Relaxed structures: Mg2GeO4

Biaxial strain was applied to Mg2GeO4 in the (001) plane. Positive strain is tensile. The atoms and the rest of the lattice relaxed, so that the only stress is the imposed one.

Mg2GeO4 (Fd-3m), relaxed in PBEsol (VASP):
{"group": "Fd-3m", "origin": 2, "cell": {"a": 8.26}, "sites": [["Ge", "8b", 0.125, 0.125, 0.625], ["Mg", "16c", 0, 0, 0], ["O", "32e", 0.0001, 0.0001, 0.2499]]}

Mg2GeO4 (Fd-3m), +0.75% biaxial strain in the (001) plane, relaxed in PBEsol (VASP):
{"group": "I4_1/amd", "origin": 2, "cell": {"a": 5.885, "c": 8.209}, "sites": [["Ge", "4a", 0, 0.25, 0.875], ["Mg", "8d", 0, 0, 0.5], ["O", "16h", 0, 0.0007, 0.2492]]}

Mg2GeO4 (Fd-3m), +1.5% biaxial strain in the (001) plane, relaxed in PBEsol (VASP):
{"group": "I4_1/amd", "origin": 2, "cell": {"a": 5.929, "c": 8.158}, "sites": [["Ge", "4a", 0, 0.25, 0.875], ["Mg", "8d", 0, 0, 0.5], ["O", "16h", 0, 0.0012, 0.2483]]}

Mg2GeO4 (Fd-3m), +2.25% biaxial strain in the (001) plane, relaxed in PBEsol (VASP):
{"group": "I4_1/amd", "origin": 2, "cell": {"a": 5.972, "c": 8.108}, "sites": [["Ge", "4a", 0, 0.25, 0.875], ["Mg", "8d", 0, 0, 0.5], ["O", "16h", 0, 0.0016, 0.2474]]}

Mg2GeO4 (Fd-3m), +2.25% biaxial strain in the (001) plane, other dimensions held, relaxed in PBEsol (VASP):
{"group": "I4_1/amd", "origin": 2, "cell": {"a": 5.972, "c": 8.26}, "sites": [["Ge", "4a", 0, 0.25, 0.875], ["Mg", "8d", 0, 0, 0.5], ["O", "16h", 0, 0.0001, 0.7515]]}
